Relaxed structures: BaIrGa2

Films of BaIrGa2 with (11-20) faces were cut to different thicknesses. Each has the bulk's composition, and bare surfaces. Indices refer to the conventional cell of the ordered crystal (R-3m). The in-plane lattice was held at the bulk's, and all atoms relaxed.

BaIrGa2 (R-3m), relaxed in PBEsol:
{"group": "R-3m", "cell": {"a": 4.277, "c": 17.425}, "sites": [["Ba", "3a", 0, 0, 0], ["Ga", "6c", 0, 0, 0.2007], ["Ir", "3b", 0, 0, 0.5]]}

The (11-20) surface of BaIrGa2 (R-3m), 4.3 Å film, relaxed in r2SCAN:
8
Lattice="6.4203 0.0316 0 -2.9145 6.8551 0 0 0 15.1385" pbc="T T F"
Ba -1.457 3.428 6.072
Ga 1.647 1.204 6.403
Ga 1.859 5.682 6.403
Ir 1.753 3.443 7.322
Ir 3.21 0.016 7.817
Ga 3.316 2.255 8.735
Ga 0.19 4.632 8.735
Ba 0 0 9.066

The (11-20) surface of BaIrGa2 (R-3m), 4.3 Å film, relaxed in PBEsol:
8
Lattice="6.3113 0.0001 0 -2.8985 6.8174 0 0 0 15.1385" pbc="T T F"
Ba -1.449 3.409 6.077
Ga 1.562 1.137 6.422
Ga 1.851 5.68 6.422
Ir 1.706 3.409 7.277
Ir 3.156 0 7.861
Ga 3.3 2.271 8.716
Ga 0.112 4.546 8.716
Ba 0 0 9.061

The (11-20) surface of BaIrGa2 (R-3m), 6.4 Å film, relaxed in r2SCAN:
12
Lattice="6.4203 0.0316 0 -2.9145 6.8551 0 0 0 17.2771" pbc="T T F"
Ba -1.457 3.428 6.152
Ga 1.797 2.017 6.49
Ga 1.709 4.869 6.49
Ir 3.21 0.016 6.684
Ba 0 0 8.639
Ga 3.32 1.464 8.639
Ir 1.753 3.443 8.639
Ga 0.186 5.422 8.639
Ir 3.21 0.016 10.593
Ga 1.797 2.017 10.788
Ga 1.709 4.869 10.788
Ba -1.457 3.428 11.125

The (11-20) surface of BaIrGa2 (R-3m), 6.4 Å film, relaxed in PBEsol:
12
Lattice="6.3113 0.0001 0 -2.8985 6.8174 0 0 0 17.2771" pbc="T T F"
Ba -1.449 3.409 6.21
Ga 1.737 1.997 6.486
Ga 1.676 4.821 6.486
Ir 3.156 0 6.693
Ba 0 0 8.639
Ga 3.303 1.459 8.639
Ir 1.706 3.409 8.639
Ga 0.11 5.359 8.639
Ir 3.156 0 10.584
Ga 1.737 1.997 10.791
Ga 1.676 4.821 10.791
Ba -1.449 3.409 11.067

The (11-20) surface of BaIrGa2 (R-3m), 8.6 Å film, relaxed in r2SCAN:
16
Lattice="6.4203 0.0316 0 -2.9145 6.8551 0 0 0 19.4156" pbc="T T F"
Ba -1.457 3.428 6.116
Ga 1.864 2.063 6.456
Ga 1.642 4.824 6.456
Ir 3.21 0.016 6.675
Ba 0 0 8.427
Ir 1.753 3.443 8.596
Ga 3.294 1.41 8.691
Ga 0.212 5.476 8.691
Ga 1.669 2.049 10.724
Ga 1.837 4.838 10.724
Ir 3.21 0.016 10.819
Ba -1.457 3.428 10.988
Ir 1.753 3.443 12.741
Ga 3.099 1.396 12.96
Ga 0.407 5.491 12.96
Ba 0 0 13.3

The (11-20) surface of BaIrGa2 (R-3m), 8.6 Å film, relaxed in PBEsol:
16
Lattice="6.3113 0.0001 0 -2.8985 6.8174 0 0 0 19.4156" pbc="T T F"
Ba -1.449 3.409 6.215
Ga 1.799 2.032 6.449
Ga 1.613 4.786 6.449
Ir 3.156 0 6.699
Ba 0 0 8.426
Ir 1.706 3.409 8.595
Ga 3.268 1.404 8.707
Ga 0.145 5.413 8.707
Ga 1.594 2.005 10.709
Ga 1.819 4.813 10.709
Ir 3.156 0 10.821
Ba -1.449 3.409 10.989
Ir 1.706 3.409 12.716
Ga 3.063 1.377 12.967
Ga 0.35 5.44 12.967
Ba 0 0 13.201
